Monoclinic Sc2IrNi2Pt from first principles

Sc2IrNi2Pt was derived from Sc2IrNi3 (R-3m) by replacing 33.3% of the Ni by Pt in an ordered pattern.

Method
r2SCAN: meta-GGA DFT (our DFT code), gave the structure
HSE06: hybrid DFT (our DFT code), relaxed for itself
PET-OMat-S: machine-learned potential, relaxed for itself
SOGGA: plane-wave DFT (VASP), relaxed for itself

Computing times, on virtual CPUs of a shared AMD EPYC server
Method | k-points | One run
r2SCAN (our DFT code) | 10×10×10 | 2.7 min on 1 CPU
SOGGA (VASP) | 10×10×10 | not given
r2SCAN (our DFT code, second run) | 10×10×10 | 94 s on 1 CPU
HSE06 (our DFT code) | 8×8×8 | 83 s on 6 CPUs
PET-OMat-S | n/a | under 1 s on 1 CPU
One run is the wall time to compute the 6-atom cell from scratch, at fixed geometry with those k-points, plus any analysis of its bands, orbitals and charges, which differs between methods.

The properties listed below are for a state with no moment on Ni. HSE06 tends to make a metal's bands too wide and its moments too large, so a GGA is often nearer to measurement. SOGGA is a GGA for solids, which keeps the gradient expansion to second order. The density of states is a broadened average over interpolated bands, and can be 20% or more from the value at the Fermi level itself.

Structure
The crystal is monoclinic (C2/m). Its primitive cell in POSCAR format:
Sc2IrNi2Pt
1.0
2.4163 1.3349 4.2252
-2.4163 1.3349 4.2252
0 -3.0643 4.3577
Sc Pt Ni Ir
2 1 2 1
Direct
0.3804 0.3804 0.3659
0.6196 0.6196 0.6341
0 0 0.5
0.5 0 0
0 0.5 0
0 0 0

Stability
At 0 K, PBEsol in our DFT code finds no imaginary vibration at the zone centre.

Properties
Property | r2SCAN | HSE06 | PET-OMat-S | SOGGA
Formation energy (eV/atom) | −0.801 | −0.790 | −0.760 | −0.739
Volume per atom (Å³) | 15.11 | 15.10 | 15.41 | 14.77
Bulk modulus (GPa) | 188 | 185 | 167 | n/a
Density of states within 0.4 eV of E_F (states/eV per atom) | 0.84 | 0.61 | n/a | 0.88
Shear modulus (GPa) | 75 | 72 | 72 | n/a
Debye temperature from elasticity (K) | 354 | 346 | 347 | n/a

It has no band gap in r2SCAN. It has none in HSE06 either.